Ir4Ni4Ge3Si5 (Pm)

This crystal was derived from Co4Ni4Ge3Si5 (Pm; itself made from NiSi by substitution) by replacing Co by Ir.

We optimised the atoms and lattice with plane-wave PBEsol, keeping the symmetry. For comparison we relaxed it with the machine-learned potential MACE-MPA-0 and r2SCAN.

Computing times, on virtual CPUs of a shared Intel Xeon (Granite Rapids) server
Method | k-points | One run
PBEsol | 6×11×3 | 2.1 min on 4 CPUs
r2SCAN | 6×11×3 | 2.4 min on 4 CPUs
MACE-MPA-0 | n/a | under 1 s on 1 CPU
One run is the wall time to compute the 16-atom cell from scratch, at fixed geometry with those k-points, plus any analysis of its bands, orbitals and charges, which differs between methods.

The density of states is a broadened average over interpolated bands, and can be 20% or more from the value at the Fermi level itself. The properties listed below are for a state with no moment on Ni.

Formation energy (eV/atom): PBEsol gives −0.547, MACE-MPA-0 gives −0.492, r2SCAN gives −0.495
Volume per atom (Å³): PBEsol gives 13.55, MACE-MPA-0 gives 13.96, r2SCAN gives 13.71
Bulk modulus (GPa): MACE-MPA-0 gives 167
Density of states within 0.4 eV of E_F (states/eV per atom): PBEsol gives 0.34, r2SCAN gives 0.30

It has no band gap in PBEsol, and the states at the Fermi level are mainly Ir d and Ni d.

At 0 K, MACE-MPA-0 finds no imaginary vibration in a supercell of 32 atoms.

The crystal is monoclinic, Pm (No. 6), with a = 5.954 Å, b = 3.414 Å, c = 10.666 Å, β = 90.1°. Its sites are Si 1b (0.429, 1/2, 0.9071), 1a (0.914, 0, 0.8405), 1b (0.070, 1/2, 0.6583), 1a (0.583, 0, 0.0855), 1b (0.071, 1/2, 0.1564); Ir 1a (0.299, 0, 0.7487), 1b (0.695, 1/2, 0.2396), 1a (0.302, 0, 0.2520), 1a (0.193, 0, 0.0000); Ni 1b (0.702, 1/2, 0.7533), 1b (0.801, 1/2, 0.9905), 1a (0.189, 0, 0.5089), 1b (0.813, 1/2, 0.5020); Ge 1a (0.597, 0, 0.5967), 1b (0.419, 1/2, 0.4136), 1a (0.923, 0, 0.3468).